Relaxed structures: Cs2LiPO4

In Cs2LiPO4, one Li atom in 4 was replaced by Na, Mg or Pt. All runs used one cell of 32 atoms, in which the atoms and the lattice relaxed.

Cs2LiPO4 (Cmc21), relaxed in HSE06:
{"group": "Cmc2_1", "cell": {"a": 5.831, "b": 12.286, "c": 8.099}, "sites": [["Cs", "4a", 0, 0.0792, 0.9952], ["Cs", "4a", 0, 0.3958, 0.862], ["Li", "4a", 0, 0.2105, 0.5863], ["O", "4a", 0, 0.1711, 0.3472], ["O", "4a", 0, 0.3567, 0.4668], ["O", "8b", 0.2172, 0.322, 0.2007], ["P", "4a", 0, 0.2939, 0.3008]]}

Cs2LiPO4 (Cmc21), relaxed in PBEsol:
{"group": "Cmc2_1", "cell": {"a": 5.803, "b": 11.977, "c": 8.003}, "sites": [["Cs", "4a", 0, 0.0749, 0.9964], ["Cs", "4a", 0, 0.3957, 0.8588], ["Li", "4a", 0, 0.2082, 0.5864], ["O", "4a", 0, 0.1697, 0.3438], ["O", "4a", 0, 0.3592, 0.4727], ["O", "8b", 0.2195, 0.3284, 0.2002], ["P", "4a", 0, 0.2972, 0.3011]]}

Na substituting for Li in Cs2LiPO4 (Cmc21), 1 in 4, relaxed in HSE06:
32
Lattice="2.951 -6.1567 0.0417 5.9067 -0.0537 8.1932 -5.8768 -0.0439 8.1718" pbc="T T T"
O 1.147 -4.17 2.394
Na 2.993 -3.626 3.38
Cs 0.016 -1.053 4.155
O 2.97 -1.664 4.525
Cs 0.017 -4.889 5.252
Cs 5.905 -4.872 5.28
O 2.955 -3.925 5.611
P 2.958 -2.399 5.894
O -1.657 -2.265 6.539
O 1.679 -2.005 6.669
O 4.231 -2.01 6.684
Li 0.026 -2.617 7.518
Li 5.888 -2.597 7.523
Cs 3.012 -5.334 8.221
Cs -2.99 -5.228 8.166
O 0.145 -4.451 8.354
O 5.818 -4.411 8.398
Cs -2.955 -1.253 9.237
Cs 2.959 -1.339 9.411
O -0.085 -2.266 9.502
O 5.953 -2.197 9.499
P 0.092 -3.789 9.758
P 5.84 -3.723 9.786
O -1.099 -4.369 10.542
O 1.397 -4.049 10.538
O 4.549 -4.023 10.572
Li 2.961 -3.651 11.56
Cs 0.032 -1.033 12.317
O 2.971 -1.84 12.59
O 2.973 -4.142 13.511
P 2.976 -2.64 13.917
O 1.71 -2.31 14.742

Na substituting for Li in Cs2LiPO4 (Cmc21), 1 in 4, relaxed in PBEsol:
32
Lattice="2.9385 -6.0223 0.0223 5.8773 -0.0295 8.0977 -5.8295 -0.007 8.0634" pbc="T T T"
O 1.168 -4.148 2.352
Na 2.994 -3.544 3.321
Cs 0.03 -0.95 4.084
O 2.962 -1.572 4.412
Cs 0.03 -4.76 5.186
Cs 5.879 -4.733 5.224
O 2.945 -3.827 5.552
P 2.948 -2.285 5.806
O -1.62 -2.114 6.452
O 1.662 -1.865 6.577
O 4.228 -1.873 6.594
Li 0.031 -2.509 7.411
Li 5.86 -2.494 7.422
Cs -2.958 -5.132 8.038
Cs 3.004 -5.236 8.106
O 0.163 -4.348 8.197
O 5.794 -4.321 8.248
Cs -2.934 -1.194 9.133
Cs 2.945 -1.285 9.304
O -0.094 -2.181 9.408
O 5.919 -2.114 9.403
P 0.102 -3.718 9.628
P 5.818 -3.656 9.661
O -1.088 -4.348 10.399
O 1.416 -3.989 10.408
O 4.525 -3.99 10.451
Li 2.96 -3.548 11.417
Cs 0.051 -0.903 12.145
O 2.975 -1.725 12.377
O 2.974 -4.014 13.367
P 2.977 -2.491 13.737
O 1.703 -2.13 14.554

Na substituting for Li in Cs2LiPO4 (Cmc21), 1 in 4, relaxed in r2SCAN:
32
Lattice="2.9532 -6.0541 0.0178 5.9055 -0.024 8.1426 -5.8759 -0.0092 8.1216" pbc="T T T"
O 1.154 -4.111 2.365
Na 2.992 -3.578 3.344
Cs 0.018 -0.953 4.102
O 2.967 -1.612 4.448
Cs 0.019 -4.79 5.233
Cs 5.906 -4.762 5.261
O 2.956 -3.861 5.563
P 2.958 -2.33 5.83
O -1.653 -2.16 6.495
O 1.676 -1.926 6.604
O 4.233 -1.928 6.616
Li 0.027 -2.532 7.451
Li 5.887 -2.51 7.454
Cs 3.004 -5.266 8.147
Cs -2.975 -5.162 8.09
O 0.147 -4.363 8.28
O 5.814 -4.323 8.319
Cs -2.952 -1.226 9.236
O -0.065 -2.178 9.434
O 5.935 -2.109 9.427
Cs 2.956 -1.276 9.364
P 0.098 -3.706 9.689
P 5.835 -3.639 9.712
O -1.103 -4.28 10.469
O 1.4 -3.982 10.476
O 4.548 -3.954 10.506
Li 2.964 -3.553 11.484
Cs 0.031 -0.91 12.206
O 2.975 -1.741 12.479
O 2.975 -4.027 13.435
P 2.977 -2.518 13.823
O 1.708 -2.172 14.643

Mg substituting for Li in Cs2LiPO4 (Cmc21), 1 in 4, spin-polarized, relaxed in HSE06:
32
Lattice="2.9113 -6.4578 0.2394 5.8092 -0.3386 8.2447 -5.8395 -0.3407 8.2667" pbc="T T T"
O 1.248 -4.021 2.553
Mg 2.939 -4.192 3.535
Cs -0.026 -1.613 4.359
O 2.917 -2.282 4.556
Cs -0.035 -5.382 5.361
Cs 5.856 -5.394 5.362
O 2.924 -4.486 5.597
P 2.923 -2.961 5.956
O 4.2 -2.592 6.723
O -1.695 -2.704 6.787
O 1.665 -2.604 6.753
Li 5.796 -3.086 7.651
Li -0.003 -3 7.652
Cs -2.899 -5.702 8.366
Cs 2.852 -5.757 8.515
O 5.817 -4.984 8.663
O -0.035 -4.79 8.669
O 5.721 -2.661 9.53
O 0.104 -2.46 9.543
Cs -3.025 -1.69 9.486
Cs 2.979 -1.586 9.485
P 5.769 -4.142 9.957
P 0.016 -3.95 9.963
O 4.543 -4.515 10.812
O 1.222 -4.353 10.828
O -1.288 -4.121 10.782
Li 2.883 -4.139 11.768
Cs -0.009 -1.751 12.594
O 2.854 -2.443 12.909
O 2.892 -4.805 13.674
P 2.864 -3.332 14.179
O 1.584 -3.084 15.003

Mg substituting for Li in Cs2LiPO4 (Cmc21), 1 in 4, spin-polarized, relaxed in PBEsol:
32
Lattice="2.9019 -6.1945 0.2485 5.7961 -0.3369 8.1516 -5.8392 -0.3495 8.1821" pbc="T T T"
O 1.243 -3.931 2.507
Mg 2.925 -4.078 3.529
Cs -0.036 -1.576 4.303
O 2.904 -2.149 4.471
Cs -0.032 -5.218 5.423
Cs 5.833 -5.224 5.384
O 2.913 -4.319 5.622
P 2.913 -2.769 5.915
O -1.693 -2.525 6.723
O 1.647 -2.365 6.7
O 4.198 -2.348 6.661
Li -0.006 -2.857 7.568
Li 5.78 -2.921 7.555
Cs -2.926 -5.599 8.292
Cs 2.859 -5.636 8.404
O 5.787 -4.802 8.49
O -0.039 -4.678 8.513
O 5.721 -2.49 9.437
Cs -3.008 -1.628 9.43
O 0.104 -2.357 9.46
Cs 2.959 -1.53 9.465
P 5.748 -3.996 9.821
P 0.008 -3.869 9.843
O -1.313 -4.059 10.647
O 4.508 -4.385 10.669
O 1.211 -4.31 10.711
Li 2.865 -4.055 11.637
Cs -0.022 -1.668 12.436
O 2.838 -2.343 12.712
O 2.878 -4.692 13.565
P 2.847 -3.192 14.024
O 1.558 -2.903 14.84

Mg substituting for Li in Cs2LiPO4 (Cmc21), 1 in 4, spin-polarized, relaxed in r2SCAN:
32
Lattice="2.9168 -6.2568 0.2613 5.8284 -0.3549 8.1721 -5.8558 -0.3633 8.1915" pbc="T T T"
O 1.249 -3.927 2.52
Mg 2.941 -4.114 3.517
Cs -0.029 -1.558 4.328
O 2.921 -2.194 4.504
Cs -0.02 -5.263 5.423
Cs 5.851 -5.263 5.371
O 2.925 -4.373 5.603
P 2.93 -2.839 5.926
O -1.704 -2.593 6.737
O 1.671 -2.455 6.72
O 4.213 -2.447 6.678
Li 5.813 -2.981 7.579
Li -0.005 -2.914 7.59
Cs -2.933 -5.683 8.294
Cs 2.886 -5.713 8.406
O 5.831 -4.856 8.541
O -0.038 -4.724 8.561
O 5.746 -2.548 9.455
O 0.101 -2.407 9.474
Cs -3.017 -1.641 9.465
Cs 2.976 -1.557 9.514
P 5.788 -4.041 9.856
P 0.02 -3.907 9.874
O 4.559 -4.429 10.707
O 1.236 -4.325 10.726
O -1.278 -4.094 10.702
Li 2.897 -4.101 11.663
Cs -0.01 -1.672 12.463
O 2.866 -2.399 12.763
O 2.9 -4.744 13.582
P 2.871 -3.259 14.058
O 1.587 -2.982 14.872

Pt substituting for Li in Cs2LiPO4 (Cmc21), 1 in 4, spin-polarized, relaxed in HSE06:
32
Lattice="2.9562 -6.1521 0.0133 5.962 0.0013 8.4884 -5.8892 -0.0096 8.4358" pbc="T T T"
O 1.047 -4.222 2.361
Pt 3.735 -3.188 3.495
Cs 0.025 -0.99 4.141
O 2.917 -1.972 4.777
Cs 0.153 -4.756 5.215
Cs 5.865 -4.965 5.701
O 2.883 -3.984 6.321
P 2.918 -2.468 6.311
O -1.693 -2.397 6.698
O 4.201 -1.891 6.934
O 1.648 -1.841 6.906
Li -0.001 -2.59 7.677
Li 5.879 -2.543 7.775
Cs -3.054 -5.051 8.457
O 0.197 -4.404 8.633
Cs 3.032 -5.435 8.715
O 5.757 -4.323 8.664
Cs -3.034 -1.241 9.293
O -0.067 -2.172 9.675
O 6 -2.122 9.755
Cs 3.045 -1.262 9.755
P 0.178 -3.656 9.973
P 5.831 -3.645 10.063
O -1.037 -4.303 10.788
O 1.425 -3.873 10.821
O 4.522 -3.86 10.857
Li 2.982 -3.557 11.929
Cs 0.18 -0.898 12.81
O 3.031 -1.792 13.048
O 2.986 -4.138 13.861
P 3.005 -2.656 14.335
O 1.728 -2.359 15.162

Pt substituting for Li in Cs2LiPO4 (Cmc21), 1 in 4, spin-polarized, relaxed in PBEsol:
32
Lattice="2.9277 -6.0011 -0.0226 5.8984 0.0484 8.3641 -5.8497 0.0313 8.3291" pbc="T T T"
O 1.089 -4.222 2.314
Pt 3.684 -3.11 3.418
Cs 0.004 -0.761 4.042
O 2.876 -1.843 4.647
Cs 0.094 -4.592 5.134
Cs 5.804 -4.78 5.579
O 2.804 -3.862 6.218
P 2.866 -2.339 6.199
O -1.682 -2.227 6.61
O 4.165 -1.761 6.814
O 1.599 -1.673 6.786
Li -0.016 -2.46 7.551
Li 5.834 -2.415 7.642
Cs -3.025 -4.941 8.291
O 0.167 -4.291 8.467
O 5.71 -4.207 8.491
Cs 3.004 -5.283 8.568
Cs -3.006 -1.198 9.194
O -0.058 -2.065 9.564
O 5.956 -2.019 9.643
Cs 3.019 -1.187 9.634
P 0.163 -3.567 9.832
P 5.797 -3.559 9.917
O -1.066 -4.237 10.645
O 1.408 -3.831 10.689
O 4.484 -3.803 10.721
Li 2.949 -3.434 11.764
Cs 0.126 -0.787 12.566
O 2.984 -1.637 12.795
O 2.931 -3.972 13.687
P 2.95 -2.465 14.12
O 1.66 -2.141 14.936

Pt substituting for Li in Cs2LiPO4 (Cmc21), 1 in 4, spin-polarized, relaxed in r2SCAN:
32
Lattice="2.9839 -6.0672 0.0347 5.9644 -0.054 8.395 -5.886 -0.011 8.3392" pbc="T T T"
O 1.097 -4.086 2.34
Pt 3.742 -3.256 3.453
Cs 0.039 -0.895 4.116
O 2.904 -1.991 4.694
Cs 0.153 -4.683 5.194
Cs 5.917 -4.933 5.631
P 2.928 -2.46 6.241
O 2.907 -3.976 6.272
O -1.682 -2.298 6.653
O 4.215 -1.856 6.84
O 1.656 -1.829 6.84
Li 0.003 -2.567 7.611
Li 5.89 -2.52 7.671
Cs -3.021 -5.049 8.343
O 0.229 -4.395 8.512
Cs 3.063 -5.451 8.612
O 5.788 -4.306 8.56
Cs -3.044 -1.269 9.286
O -0.048 -2.201 9.629
O 5.955 -2.089 9.644
Cs 3.043 -1.259 9.697
P 0.212 -3.693 9.878
P 5.85 -3.619 9.958
O -0.987 -4.39 10.689
O 1.464 -3.928 10.723
O 4.557 -3.89 10.768
Li 3.015 -3.564 11.814
Cs 0.162 -0.917 12.612
O 3.052 -1.786 12.886
O 3.007 -4.119 13.741
P 3.02 -2.627 14.193
O 1.733 -2.317 15.005
